Crystal record: VPtGa (I4mm)

The starting structure is a calculated one from the Alexandria database (agm002029441).

Structure relaxed by r2SCAN in our DFT code. Also run on that structure: the hybrid HSE06 (our DFT code). Relaxed separately: PBEsol (our DFT code) and the machine-learned potential PET-OMat-S.

Computing times, on virtual CPUs of a shared AMD EPYC server
Method | k-points | One run
r2SCAN (our DFT code) | 15×15×15 | 72 s on 1 CPU
r2SCAN (VASP) | 15×15×15 | not given
PBEsol (our DFT code) | 15×15×15 | 48 s on 1 CPU
v2-sregTM (VASP) | 15×15×15 | not given
r2SCAN+SOC (our DFT code) | 15×15×15 | 2.1 min on 1 CPU
HSE06 (our DFT code) | 14×14×14 | 77 s on 8 CPUs
HISS (our DFT code) | 14×14×14 | 85 s on 8 CPUs
PET-OMat-S | n/a | under 1 s on 1 CPU
One run is the wall time to compute the 3-atom cell from scratch, at fixed geometry with those k-points, plus any analysis of its bands, orbitals and charges, which differs between methods.

The Fermi velocity is from interpolated bands, which at times puts it 10 to 20% too low. HSE06 tends to make a metal's bands too wide and its moments too large, so a GGA is often nearer to measurement. The density of states is a broadened average over interpolated bands, and can be 20% or more from the value at the Fermi level itself.

Formation energy (eV/atom): r2SCAN gives −0.488, PBEsol gives −0.472, PET-OMat-S gives −0.436
Volume per atom (Å³): r2SCAN gives 14.14, PBEsol gives 13.95, PET-OMat-S gives 14.54
Bulk modulus (GPa): PBEsol gives 203, PET-OMat-S gives 175
Density of states at E_F (states/eV per atom): r2SCAN gives 0.76, HSE06 gives 0.53, PBEsol gives 0.82
Shear modulus (GPa): PBEsol gives 83, PET-OMat-S gives 63
Debye temperature from elasticity (K): PBEsol gives 357, PET-OMat-S gives 314
Highest phonon at Γ (cm⁻¹): PBEsol gives 293, PET-OMat-S gives 280
Mean Fermi velocity (10⁵ m/s): r2SCAN gives 2.4, HSE06 gives 3.0, PBEsol gives 2.3

It has no band gap in r2SCAN, and the states at the Fermi level are mainly V d. It has none in HSE06 or HISS either.

At 0 K, PBEsol finds no imaginary vibration at the zone centre.

The crystal is tetragonal (I4mm). Its primitive cell in JSON:
{"lattice_angstrom": [[0.0, 2.772, 0.0], [-2.772, 0.0, 0.0], [1.386, -1.386, 5.52]], "species": ["V", "Ga", "Pt"], "fractional": [[0.0002, 0.0002, 0.0004], [0.6626, 0.6626, 0.3253], [0.3331, 0.3331, 0.6661]]}